Relaxed structures: Mg2CdZnO4

In Mg2CdZnO4, every O atom was replaced by S or Se. Each began in the structure of Mg2CdZnO4, and the atoms and the lattice relaxed within its symmetry.

Mg2CdZnSe4 (C2/m), unstable to distortion according to a learned potential, relaxed in PBE (CP2K):
{"group": "C2/m", "cell": {"a": 13.048, "b": 3.951, "c": 6.858, "beta": 100.6}, "sites": [["Cd", "2a", 0, 0, 0], ["Mg", "4i", 0.2497, 0.5, 0.2553], ["Se", "4i", 0.1225, 0, 0.3765], ["Se", "4i", 0.127, 0.5, 0.8553], ["Zn", "2d", 0, 0.5, 0.5]]}
